Fe2Co7Pd3 (Cm)

Fe2Co7Pd3 was derived from Fe2Co7Ni3 (Cm; itself made from Co by substitution) by replacing Ni by Pd.

How was it computed?
Structure relaxed by PBEsol in a DFT program. Also run on that structure: the hybrid HSE06. Relaxed separately: the machine-learned potential SevenNet-0.

Computing times, on virtual CPUs of a shared AMD EPYC server
Method | k-points | One run
PBEsol | 13×13×4 | 2.9 min on 6 CPUs
r2SCAN | 13×13×4 | 2.5 min on 4 CPUs
HSE06 | 12×12×4 | 11 min on 16 CPUs
HSE12s | 12×12×4 | 8.2 min on 16 CPUs
SevenNet-0 | n/a | under 1 s on 1 CPU
One run is the wall time to compute the 12-atom cell from scratch, at fixed geometry with those k-points, plus any analysis of its bands, orbitals and charges, which differs between methods.

HSE06 tends to make a metal's bands too wide and its moments too large, so a GGA is often nearer to measurement. The density of states is a broadened average over interpolated bands, and can be 20% or more from the value at the Fermi level itself. Bulk Fe2Co7Pd3 was computed with parallel spins. At its relaxed geometry under PBEsol, the lower of two antiparallel starts ends about 25 meV per magnetic atom higher, and no other order was tried.

Where are the atoms?
The crystal is monoclinic (Cm). Its primitive cell in extended XYZ format, in Å:
12
Lattice="0 -2.5856 0 -6.6039 1.2928 -0.0049 -0.006 0 -8.2615" pbc="T T T"
Fe -6.522 -1.293 -0.072
Fe -2.296 -1.293 -4.207
Co -5.011 -1.293 -6.156
Co -6.454 -1.293 -4.087
Co -5.832 0 -2.1
Co -4.502 0 -8.245
Co -2.987 0 -6.141
Co -4.428 0 -4.122
Co -3.803 -1.293 -2.071
Pd -2.288 -1.293 -8.219
Pd -0.641 -1.293 -6.149
Pd -1.503 0 -2.167

What does the calculation predict?
Property | PBEsol | HSE06 | SevenNet-0
Formation energy (eV/atom) | 0.058 | n/a | 0.028
Spin moment per atom (μB) | 1.51 | 1.73 | n/a
Volume per atom (Å³) | 11.76 | n/a | 12.34
Bulk modulus (GPa) | n/a | n/a | 155
Density of states within 0.4 eV of E_F (states/eV per atom) | 1.01 | 0.33 | n/a

It has no band gap in PBEsol, and the states at the Fermi level are mainly Co d. It has none in HSE06 or HSE12s either.

What is known of its stability?
At 0 K, SevenNet-0 finds no imaginary vibration in a supercell of 48 atoms. In PBEsol it is unstable against its elements.